Relaxed structures: Hf2ZrO6

In Hf2ZrO6, every Zr atom was replaced by Ti or Sn. Each began in the structure of Hf2ZrO6, and the atoms and the lattice relaxed within its symmetry.

Hf2TiO6 (P-3m1), held on the lattice of Hf2ZrO6, relaxed in PBEsol:
{"group": "P-3m1", "cell": {"a": 3.571, "c": 8.748}, "sites": [["Hf", "2d", "1/3", "2/3", 0.1763], ["O", "2c", 0, 0, 0.2635], ["O", "2d", "1/3", "2/3", 0.426], ["O", "2d", "1/3", "2/3", 0.9117], ["Ti", "1b", 0, 0, 0.5]]}
